Relaxed structures: Ba2FePbO6

In Ba2FePbO6, every O atom was replaced by C, N, F or S. Each began in the structure of Ba2FePbO6, and the atoms and the lattice relaxed within its symmetry.

Ba2FePbO6 (P4/mmm), spin-polarized, unstable to distortion according to a learned potential, relaxed in r2SCAN (VASP):
{"group": "P4/mmm", "cell": {"a": 4.162, "c": 8.163}, "sites": [["Ba", "2g", 0, 0, 0.2695], ["Fe", "1d", 0.5, 0.5, 0.5], ["O", "2e", 0, 0.5, 0.5], ["O", "2f", 0, 0.5, 0], ["O", "2h", 0.5, 0.5, 0.2748], ["Pb", "1c", 0.5, 0.5, 0]]}

Ba2FePbF6 (P4/mmm), held on the lattice of Ba2FePbO6, spin-polarized, relaxed in PBEsol (VASP):
{"group": "P4/mmm", "cell": {"a": 4.135, "c": 8.127}, "sites": [["Ba", "2g", 0, 0, 0.281], ["F", "2e", 0, 0.5, 0.5], ["F", "2f", 0, 0.5, 0], ["F", "2h", 0.5, 0.5, 0.2708], ["Fe", "1d", 0.5, 0.5, 0.5], ["Pb", "1c", 0.5, 0.5, 0]]}
